Relaxed structures: CaPd6In6

The amount of Au in CaPd6In6 was varied, by putting it in place of one Pd atom (site 2 of 2) in cells of 26 and 13 atoms. In each cell the atoms and the lattice relaxed.

CaPd6In6 (Immm), relaxed in PBEsol:
{"group": "Immm", "cell": {"a": 5.556, "b": 9.065, "c": 9.646}, "sites": [["Ca", "2a", 0, 0, 0], ["In", "4g", 0, 0.3358, 0], ["In", "4i", 0, 0, 0.3406], ["In", "4j", 0, 0.5, 0.3237], ["Pd", "4h", 0, 0.2595, 0.5], ["Pd", "8k", 0.25, 0.25, 0.25]]}

CaPd6In6 (Immm), relaxed in HSE06:
{"group": "Immm", "cell": {"a": 5.618, "b": 9.087, "c": 9.791}, "sites": [["Ca", "2a", 0, 0, 0], ["In", "4g", 0, 0.3364, 0], ["In", "4i", 0, 0, 0.3411], ["In", "4j", 0, 0.5, 0.3228], ["Pd", "4h", 0, 0.2603, 0.5], ["Pd", "8k", 0.25, 0.25, 0.25]]}

CaPd6In6 (Immm), relaxed in HSE12s:
{"group": "Immm", "cell": {"a": 5.615, "b": 9.05, "c": 9.832}, "sites": [["Ca", "2a", 0, 0, 0], ["In", "4g", 0, 0.3369, 0], ["In", "4i", 0, 0, 0.3414], ["In", "4j", 0, 0.5, 0.3226], ["Pd", "4h", 0, 0.2604, 0.5], ["Pd", "8k", 0.25, 0.25, 0.25]]}

Au substituting for Pd (site 2 of 2) in CaPd6In6 (Immm), 8.33% Au, relaxed in r2SCAN:
26
Lattice="-2.8287 4.5491 4.8811 2.8407 -4.5545 4.893 5.6211 9.0741 0.0018" pbc="T T T"
Ca 5.579 9.089 0.048
In 2.854 4.582 1.523
Pd -1.396 2.266 2.423
Au 1.408 2.267 2.444
Pd 4.219 6.804 2.445
Pd 4.213 2.269 2.465
Pd 1.409 6.794 2.478
In 5.656 4.532 3.137
In -0.05 4.571 3.207
In 5.584 9.026 3.367
In 2.77 -1.456 4.803
Ca 2.859 4.52 4.842
Pd 0.025 2.322 4.873
Pd 5.649 2.373 4.89
Pd 5.63 6.681 4.893
Pd -0.037 6.761 4.896
In 2.795 7.599 4.907
In 2.814 10.558 4.864
In 2.887 1.435 4.978
In 0.019 -0.013 6.463
In 0.038 4.513 6.562
In 5.623 4.521 6.646
Pd 1.414 2.264 7.331
Pd 4.225 6.802 7.332
Pd 4.2 11.363 7.293
In 2.81 4.542 8.199

Au substituting for Pd (site 2 of 2) in CaPd6In6 (Immm), 8.33% Au, relaxed in PBEsol:
26
Lattice="-2.8015 4.538 4.8336 2.8122 -4.5435 4.8448 5.5593 9.0479 0.0011" pbc="T T T"
In 2.819 4.567 1.511
Pd -1.385 2.262 2.4
Au 1.392 2.261 2.42
Pd 4.17 2.259 2.44
Pd 1.389 6.782 2.447
Pd 4.172 6.785 2.42
In 5.591 4.517 3.11
In -0.048 4.559 3.17
In 5.526 9.002 3.329
In 2.749 -1.459 4.767
Pd 0.02 2.32 4.826
Pd 5.592 2.362 4.842
Ca 2.823 4.506 4.804
Pd -0.037 6.74 4.847
Pd 5.564 6.664 4.844
In 2.777 10.538 4.819
In 2.848 1.437 4.918
Ca 8.334 4.52 4.881
In 2.766 7.569 4.855
In 0.016 -0.012 6.396
In 0.031 4.5 6.503
In 5.566 4.509 6.575
Pd 4.154 11.325 7.227
Pd 1.398 2.258 7.259
Pd 4.177 6.782 7.26
In 2.78 4.528 8.122

Au substituting for Pd (site 2 of 2) in CaPd6In6 (Immm), 8.33% Au, relaxed in HSE06:
26
Lattice="-2.8338 4.5408 4.9011 2.8464 -4.55 4.9169 5.6373 9.0647 -0.0014" pbc="T T T"
Ca 5.59 9.076 0.046
In 2.857 4.582 1.522
Pd -1.393 2.26 2.432
Au 1.412 2.264 2.454
Pd 4.218 2.268 2.477
Pd 1.414 6.79 2.491
Pd 4.231 6.796 2.453
In 5.67 4.527 3.134
In -0.048 4.567 3.212
In 5.605 9.01 3.385
In 2.773 -1.457 4.818
Pd 0.034 2.323 4.89
Pd 5.662 2.382 4.912
Ca 2.872 4.516 4.861
Pd -0.043 6.745 4.92
Pd 5.647 6.66 4.912
In 2.798 7.591 4.929
In 2.83 10.543 4.879
In 2.898 1.435 5.007
In 0.023 -0.018 6.486
In 0.039 4.501 6.597
In 5.638 4.515 6.69
Pd 4.214 11.344 7.317
Pd 1.419 2.259 7.363
Pd 4.237 6.792 7.362
In 2.815 4.537 8.241

Au substituting for Pd (site 2 of 2) in CaPd6In6 (Immm), 8.33% Au, relaxed in HSE12s:
26
Lattice="-2.8296 4.5248 4.9051 2.8467 -4.534 4.9236 5.6548 9.0461 0.0012" pbc="T T T"
Ca 5.605 9.056 0.053
In 2.867 4.576 1.522
Pd -1.39 2.25 2.434
Au 1.418 2.259 2.457
Pd 4.226 2.268 2.481
Pd 1.426 6.772 2.499
Pd 4.245 6.782 2.458
In 5.685 4.521 3.133
In -0.043 4.555 3.216
In 5.624 8.989 3.394
In 2.773 -1.449 4.816
Pd 0.042 2.316 4.894
Pd 5.67 2.387 4.92
Ca 2.886 4.508 4.864
Pd 5.667 6.643 4.92
Pd -0.035 6.727 4.926
In 2.81 7.576 4.938
In 2.851 10.514 4.884
In 2.91 1.434 5.022
In 0.029 -0.019 6.492
In 0.049 4.488 6.605
In 5.652 4.509 6.707
Pd 4.235 11.317 7.323
Pd 1.427 2.255 7.372
Pd 4.254 6.778 7.372
In 2.824 4.529 8.252

Au substituting for Pd (site 2 of 2) in CaPd6In6 (Immm), 16.7% Au, relaxed in r2SCAN:
13
Lattice="5.6445 0.0002 0.0178 -2.8067 4.5524 4.8977 2.8376 -4.5625 4.9252" pbc="T T T"
Ca 0 0 0
In 2.849 -0.035 1.716
Pd -1.403 2.276 2.449
Pd 1.419 -2.281 2.463
Pd 4.241 -2.281 2.471
Au 1.419 2.276 2.458
In 5.604 -0.039 3.377
Pd 5.636 -2.366 4.949
In 2.769 -1.458 4.853
Pd 0.039 2.356 4.892
In 2.906 1.448 4.988
In 0.072 0.029 6.464
In 2.827 0.025 8.124

Au substituting for Pd (site 2 of 2) in CaPd6In6 (Immm), 16.7% Au, relaxed in PBEsol:
13
Lattice="5.5886 -0.0035 0.0131 -2.7858 4.5402 4.85 2.8085 -4.5506 4.8728" pbc="T T T"
Ca 0 0 0
In 2.82 -0.036 1.699
Pd 1.404 -2.275 2.436
Pd 4.199 -2.277 2.443
Pd -1.393 2.27 2.425
Au 1.401 2.268 2.432
In 5.551 -0.042 3.339
In 2.748 -1.463 4.81
Pd 0.034 2.351 4.844
Pd 5.577 -2.365 4.892
In 2.864 1.449 4.926
In 0.06 0.028 6.397
In 2.791 0.022 8.037

Au substituting for Pd (site 2 of 2) in CaPd6In6 (Immm), 16.7% Au, relaxed in HSE06:
13
Lattice="5.6361 0.0006 0.0252 -2.7958 4.5486 4.9194 2.8394 -4.5703 4.965" pbc="T T T"
Ca 0 0 0
In 2.846 -0.04 1.743
Pd 1.42 -2.285 2.483
Pd 4.238 -2.285 2.495
Pd -1.398 2.274 2.46
Au 1.42 2.275 2.472
In 5.6 -0.046 3.412
In 2.766 -1.469 4.884
Pd 0.051 2.363 4.917
Pd 5.629 -2.384 4.993
In 2.914 1.448 5.025
In 0.079 0.025 6.498
In 2.834 0.019 8.167

Au substituting for Pd (site 2 of 2) in CaPd6In6 (Immm), 16.7% Au, relaxed in HSE12s:
13
Lattice="5.6407 0.0015 0.0278 -2.7951 4.5392 4.9188 2.8432 -4.5629 4.9689" pbc="T T T"
Ca 0 0 0
In 2.849 -0.041 1.748
Pd 1.422 -2.281 2.484
Pd 4.242 -2.281 2.498
Pd -1.398 2.27 2.459
Au 1.423 2.27 2.473
In 5.604 -0.047 3.416
In 2.765 -1.466 4.883
Pd 0.054 2.359 4.917
Pd 5.635 -2.381 4.998
In 2.924 1.444 5.032
In 0.085 0.025 6.499
In 2.84 0.019 8.167
